Relaxed structures: Li3P

In Li3P, every P atom was replaced by N or As. Each began in the structure of Li3P, and the atoms and the lattice relaxed within its symmetry.

Li3N (P63/mmc), relaxed in PBE (ABINIT):
{"group": "P6_3/mmc", "cell": {"a": 3.561, "c": 6.323}, "sites": [["Li", "2b", 0, 0, 0.25], ["Li", "4f", "1/3", "2/3", 0.5759], ["N", "2c", "1/3", "2/3", 0.25]]}

Li3As (P63/mmc), held on the lattice of Li3P, relaxed in r2SCAN (VASP):
{"group": "P6_3/mmc", "cell": {"a": 4.215, "c": 7.548}, "sites": [["As", "2c", "1/3", "2/3", 0.25], ["Li", "2b", 0, 0, 0.25], ["Li", "4f", "1/3", "2/3", 0.5858]]}

Li3As (P63/mmc), held on the lattice of Li3P, relaxed in PBE (ABINIT):
{"group": "P6_3/mmc", "cell": {"a": 4.231, "c": 7.56}, "sites": [["As", "2c", "1/3", "2/3", 0.25], ["Li", "2b", 0, 0, 0.25], ["Li", "4f", "1/3", "2/3", 0.5854]]}
